Computed properties of Hg3ZnS3Te (R3m)

This crystal was modelled from Cd3ZnS3Te (R3m; itself made from Cd3ZnS4 by substitution) by replacing Cd by Hg.

How was it computed?
Structure relaxed by HSE06 in our DFT code. Relaxed separately: r2SCAN (our DFT code) and PBEsol+U (VASP; U = 5 eV on Zn d).

Computing times, on virtual CPUs of a shared AMD EPYC server
Method | k-points | One run
HSE06 (our DFT code) | 5×5×5 | 62 s on 4 CPUs
r2SCAN (our DFT code) | 5×5×5 | 59 s on 1 CPU
PBEsol+U (VASP) | 5×5×5 | not given
r2SCAN+rVV10 (our DFT code) | 5×5×5 | 35 s on 1 CPU
TASK (GPAW) | 5×5×5 | not given
HISS (our DFT code) | 3×3×3 | 74 s on 1 CPU
One run is the wall time to compute the 8-atom cell from scratch, at fixed geometry with those k-points, plus any analysis of its bands, orbitals and charges, which differs between methods. Semilocal runs correct the energies, forces and stresses of HISS (our DFT code) for a coarse k-mesh, and a single run's time leaves them out.

Spin-orbit coupling is left out of the properties listed below, though the crystal holds Hg and Te. The formation energy's elemental references include the S8 molecule.

Where are the atoms?
The crystal is trigonal (R3m). Its primitive cell in POSCAR format:
Hg3ZnS3Te
1.0
4.1899 2.4191 3.4876
-4.1899 2.4191 3.4876
0 -4.8381 3.4876
S Zn Hg Te
3 1 3 1
Direct
0.2384 0.7627 0.2384
0.7627 0.2384 0.2384
0.2384 0.2384 0.7627
0.0248 0.0248 0.0248
0.485 0.9953 0.485
0.485 0.485 0.9953
0.9953 0.485 0.485
0.7705 0.7705 0.7705

Zn has 3 S at 2.37 and 1 Te at 2.66 Å; Hg has 3 S at 2.53 to 2.64 and 1 Te at 2.75 Å.

What does the calculation predict?
Band gap (eV): HSE06 gives 0.68, r2SCAN gives 0.21, PBEsol+U gives 0.00
Formation energy (eV/atom): HSE06 gives −0.374, r2SCAN gives −0.351
Volume per atom (Å³): HSE06 gives 26.51, r2SCAN gives 26.43, PBEsol+U gives 25.72

The hybrid HISS in our DFT code disagrees on the band gap, giving 1.08 eV.

What is known of its stability?
At 0 K, HSE06 finds no imaginary vibration at the zone centre, though r2SCAN finds a vibration that is very soft or unstable.